Relaxed structures: InN

A uniaxial stress strained InN along [111]. Positive strain is tensile. The atoms and the rest of the lattice relaxed, so that the only stress is the imposed one.

InN (Fm-3m), relaxed in LDA (SIESTA):
{"group": "Fm-3m", "cell": {"a": 4.623}, "sites": [["In", "4a", 0, 0, 0], ["N", "4b", 0, 0, 0.5]]}

InN (Fm-3m), -1% uniaxial strain along [111], relaxed in HSE06 (our DFT code):
{"group": "R-3m", "cell": {"a": 3.287, "c": 7.954}, "sites": [["In", "3a", 0, 0, 0], ["N", "3b", 0, 0, 0.5]]}

InN (Fm-3m), -1% uniaxial strain along [111], relaxed in PBEsol (our DFT code):
{"group": "R-3m", "cell": {"a": 3.294, "c": 7.97}, "sites": [["In", "3a", 0, 0, 0], ["N", "3b", 0, 0, 0.5]]}

InN (Fm-3m), -1% uniaxial strain along [111], relaxed in r2SCAN (our DFT code):
{"group": "R-3m", "cell": {"a": 3.299, "c": 7.982}, "sites": [["In", "3a", 0, 0, 0], ["N", "3b", 0, 0, 0.5]]}

InN (Fm-3m), -1% uniaxial strain along [111], relaxed in r2SCAN+rVV10 (VASP):
{"group": "R-3m", "cell": {"a": 3.296, "c": 7.975}, "sites": [["In", "3a", 0, 0, 0], ["N", "3b", 0, 0, 0.5]]}

InN (Fm-3m), -1% uniaxial strain along [111], relaxed in TM (VASP):
{"group": "R-3m", "cell": {"a": 3.304, "c": 7.992}, "sites": [["In", "3a", 0, 0, 0], ["N", "3b", 0, 0, 0.5]]}

InN (Fm-3m), -1% uniaxial strain along [111], relaxed in HISS (our DFT code):
{"group": "R-3m", "cell": {"a": 3.263, "c": 7.896}, "sites": [["In", "3a", 0, 0, 0], ["N", "3b", 0, 0, 0.5]]}

InN (Fm-3m), -1% uniaxial strain along [111], relaxed in LDA (SIESTA):
{"group": "R-3m", "cell": {"a": 3.276, "c": 7.926}, "sites": [["In", "3a", 0, 0, 0], ["N", "3b", 0, 0, 0.5]]}

InN (Fm-3m), -0.5% uniaxial strain along [111], relaxed in HSE06 (our DFT code):
{"group": "R-3m", "cell": {"a": 3.283, "c": 7.994}, "sites": [["In", "3a", 0, 0, 0], ["N", "3b", 0, 0, 0.5]]}

InN (Fm-3m), -0.5% uniaxial strain along [111], relaxed in PBEsol (our DFT code):
{"group": "R-3m", "cell": {"a": 3.29, "c": 8.01}, "sites": [["In", "3a", 0, 0, 0], ["N", "3b", 0, 0, 0.5]]}

InN (Fm-3m), -0.5% uniaxial strain along [111], relaxed in r2SCAN (our DFT code):
{"group": "R-3m", "cell": {"a": 3.295, "c": 8.023}, "sites": [["In", "3a", 0, 0, 0], ["N", "3b", 0, 0, 0.5]]}

InN (Fm-3m), -0.5% uniaxial strain along [111], relaxed in r2SCAN+rVV10 (VASP):
{"group": "R-3m", "cell": {"a": 3.292, "c": 8.016}, "sites": [["In", "3a", 0, 0, 0], ["N", "3b", 0, 0, 0.5]]}

InN (Fm-3m), -0.5% uniaxial strain along [111], relaxed in TM (VASP):
{"group": "R-3m", "cell": {"a": 3.3, "c": 8.033}, "sites": [["In", "3a", 0, 0, 0], ["N", "3b", 0, 0, 0.5]]}

InN (Fm-3m), -0.5% uniaxial strain along [111], relaxed in HISS (our DFT code):
{"group": "R-3m", "cell": {"a": 3.259, "c": 7.936}, "sites": [["In", "3a", 0, 0, 0], ["N", "3b", 0, 0, 0.5]]}

InN (Fm-3m), -0.5% uniaxial strain along [111], relaxed in LDA (SIESTA):
{"group": "R-3m", "cell": {"a": 3.272, "c": 7.967}, "sites": [["In", "3a", 0, 0, 0], ["N", "3b", 0, 0, 0.5]]}

InN (Fm-3m), +0.5% uniaxial strain along [111], relaxed in HSE06 (our DFT code):
{"group": "R-3m", "cell": {"a": 3.277, "c": 8.074}, "sites": [["In", "3a", 0, 0, 0], ["N", "3b", 0, 0, 0.5]]}

InN (Fm-3m), +0.5% uniaxial strain along [111], relaxed in PBEsol (our DFT code):
{"group": "R-3m", "cell": {"a": 3.283, "c": 8.09}, "sites": [["In", "3a", 0, 0, 0], ["N", "3b", 0, 0, 0.5]]}

InN (Fm-3m), +0.5% uniaxial strain along [111], relaxed in r2SCAN (our DFT code):
{"group": "R-3m", "cell": {"a": 3.288, "c": 8.103}, "sites": [["In", "3a", 0, 0, 0], ["N", "3b", 0, 0, 0.5]]}

InN (Fm-3m), +0.5% uniaxial strain along [111], relaxed in r2SCAN+rVV10 (VASP):
{"group": "R-3m", "cell": {"a": 3.285, "c": 8.096}, "sites": [["In", "3a", 0, 0, 0], ["N", "3b", 0, 0, 0.5]]}

InN (Fm-3m), +0.5% uniaxial strain along [111], relaxed in TM (VASP):
{"group": "R-3m", "cell": {"a": 3.292, "c": 8.113}, "sites": [["In", "3a", 0, 0, 0], ["N", "3b", 0, 0, 0.5]]}

InN (Fm-3m), +0.5% uniaxial strain along [111], relaxed in HISS (our DFT code):
{"group": "R-3m", "cell": {"a": 3.253, "c": 8.016}, "sites": [["In", "3a", 0, 0, 0], ["N", "3b", 0, 0, 0.5]]}

InN (Fm-3m), +0.5% uniaxial strain along [111], relaxed in LDA (SIESTA):
{"group": "R-3m", "cell": {"a": 3.265, "c": 8.047}, "sites": [["In", "3a", 0, 0, 0], ["N", "3b", 0, 0, 0.5]]}

InN (Fm-3m), +1% uniaxial strain along [111], relaxed in HSE06 (our DFT code):
{"group": "R-3m", "cell": {"a": 3.273, "c": 8.115}, "sites": [["In", "3a", 0, 0, 0], ["N", "3b", 0, 0, 0.5]]}

InN (Fm-3m), +1% uniaxial strain along [111], relaxed in PBEsol (our DFT code):
{"group": "R-3m", "cell": {"a": 3.28, "c": 8.131}, "sites": [["In", "3a", 0, 0, 0], ["N", "3b", 0, 0, 0.5]]}

InN (Fm-3m), +1% uniaxial strain along [111], relaxed in r2SCAN (our DFT code):
{"group": "R-3m", "cell": {"a": 3.285, "c": 8.144}, "sites": [["In", "3a", 0, 0, 0], ["N", "3b", 0, 0, 0.5]]}

InN (Fm-3m), +1% uniaxial strain along [111], relaxed in r2SCAN+rVV10 (VASP):
{"group": "R-3m", "cell": {"a": 3.282, "c": 8.136}, "sites": [["In", "3a", 0, 0, 0], ["N", "3b", 0, 0, 0.5]]}

InN (Fm-3m), +1% uniaxial strain along [111], relaxed in TM (VASP):
{"group": "R-3m", "cell": {"a": 3.288, "c": 8.154}, "sites": [["In", "3a", 0, 0, 0], ["N", "3b", 0, 0, 0.5]]}

InN (Fm-3m), +1% uniaxial strain along [111], relaxed in HISS (our DFT code):
{"group": "R-3m", "cell": {"a": 3.249, "c": 8.056}, "sites": [["In", "3a", 0, 0, 0], ["N", "3b", 0, 0, 0.5]]}

InN (Fm-3m), +1% uniaxial strain along [111], relaxed in LDA (SIESTA):
{"group": "R-3m", "cell": {"a": 3.262, "c": 8.087}, "sites": [["In", "3a", 0, 0, 0], ["N", "3b", 0, 0, 0.5]]}

InN (Fm-3m), +1% uniaxial strain along [111], other dimensions held, relaxed in HSE06 (our DFT code):
{"group": "R-3m", "cell": {"a": 3.28, "c": 8.115}, "sites": [["In", "3a", 0, 0, 0], ["N", "3b", 0, 0, 0.5]]}

InN (Fm-3m), +1% uniaxial strain along [111], other dimensions held, relaxed in PBEsol (our DFT code):
{"group": "R-3m", "cell": {"a": 3.286, "c": 8.131}, "sites": [["In", "3a", 0, 0, 0], ["N", "3b", 0, 0, 0.5]]}

InN (Fm-3m), +1% uniaxial strain along [111], other dimensions held, relaxed in r2SCAN (our DFT code):
{"group": "R-3m", "cell": {"a": 3.292, "c": 8.144}, "sites": [["In", "3a", 0, 0, 0], ["N", "3b", 0, 0, 0.5]]}

InN (Fm-3m), +1% uniaxial strain along [111], other dimensions held, relaxed in r2SCAN+rVV10 (VASP):
{"group": "R-3m", "cell": {"a": 3.289, "c": 8.136}, "sites": [["In", "3a", 0, 0, 0], ["N", "3b", 0, 0, 0.5]]}

InN (Fm-3m), +1% uniaxial strain along [111], other dimensions held, relaxed in TM (VASP):
{"group": "R-3m", "cell": {"a": 3.296, "c": 8.154}, "sites": [["In", "3a", 0, 0, 0], ["N", "3b", 0, 0, 0.5]]}

InN (Fm-3m), +1% uniaxial strain along [111], other dimensions held, relaxed in HISS (our DFT code):
{"group": "R-3m", "cell": {"a": 3.256, "c": 8.056}, "sites": [["In", "3a", 0, 0, 0], ["N", "3b", 0, 0, 0.5]]}

InN (Fm-3m), +1% uniaxial strain along [111], other dimensions held, relaxed in LDA (SIESTA):
{"group": "R-3m", "cell": {"a": 3.269, "c": 8.087}, "sites": [["In", "3a", 0, 0, 0], ["N", "3b", 0, 0, 0.5]]}
